Orthorhombic Ti2FeCoNi2GaAl from first principles

This crystal was derived from Ti2Co2Ni2GaAl (P-4m2) by making a 1 + 1 superlattice of Co and Fe (001) planes.

VASP relaxed the cell in PBEsol, with PBE PAW potentials (Al, Ti_sv, Fe, Co, Ni, Ga_d), a 450 eV cutoff, Gaussian smearing of 0.1 eV. That geometry also served for r2SCAN (GPAW) and MS0 (VASP). A copy was also relaxed with the machine-learned potential SevenNet-0.

Computing times, on virtual CPUs of a shared Intel Xeon server
Method | k-points | One run
PBEsol (VASP) | 10×10×7 | not given
r2SCAN (GPAW) | 10×10×7 | 17 min on 8 CPUs
MS0 (VASP) | 10×10×7 | not given
SevenNet-0 | n/a | under 1 s on 1 CPU
PBEsol+DMFT (w2dynamics) | 8×8×6 | not given
One run is the wall time to compute the 8-atom cell from scratch, at fixed geometry with those k-points, plus any analysis of its bands, orbitals and charges, which differs between methods. DMFT's k-points and times are for primitive cells, which can have fewer atoms, and one run covers its bands and all the iterations of its loop.

MS0 is the first meta-GGA “made simple”. The density of states is a broadened average over interpolated bands, and can be 20% or more from the value at the Fermi level itself. The spins were started parallel, and another order may lie lower.

The crystal is orthorhombic (Pmm2). Its primitive cell in POSCAR format:
Ti2FeCoNi2GaAl
1.0
4.0791 0 0
0 4.0783 0
0 0 5.8183
Al Ti Fe Co Ni Ga
1 2 1 1 2 1
Direct
0 0 0.5003
0 0 0.0002
0.5 0.5 0.5004
0 0.5 0.2507
0.5 0 0.7479
0 0.5 0.749
0.5 0 0.2516
0.5 0.5 0.9998

Property | Method and value
Formation energy (eV/atom) | PBEsol gives −0.558, SevenNet-0 gives −0.601
Spin moment per atom (μB) | PBEsol gives 0.06, r2SCAN gives 0.37, MS0 gives 0.37
Volume per atom (Å³) | PBEsol gives 12.10, SevenNet-0 gives 12.53
Bulk modulus (GPa) | SevenNet-0 gives 183
Density of states within 0.4 eV of E_F (states/eV per atom) | PBEsol gives 0.78, r2SCAN gives 0.38, MS0 gives 0.34

It has no band gap in PBEsol. Dynamical mean-field theory (PBEsol+DMFT in w2dynamics; U = 7.3 eV and J = 0.88 eV on Co d; U = 6.6 eV and J = 0.82 eV on Fe d; U = 8.5 eV and J = 0.93 eV on Ni d; U = 3.7 eV and J = 0.57 eV on Ti d) describes the paramagnet at 600 K. Such results depend on U and J. The paramagnet is a Fermi liquid. It has a mass enhancement of 1.5 and no large unscreened d moment.

At 0 K, SevenNet-0 finds no imaginary vibration in a supercell of 64 atoms.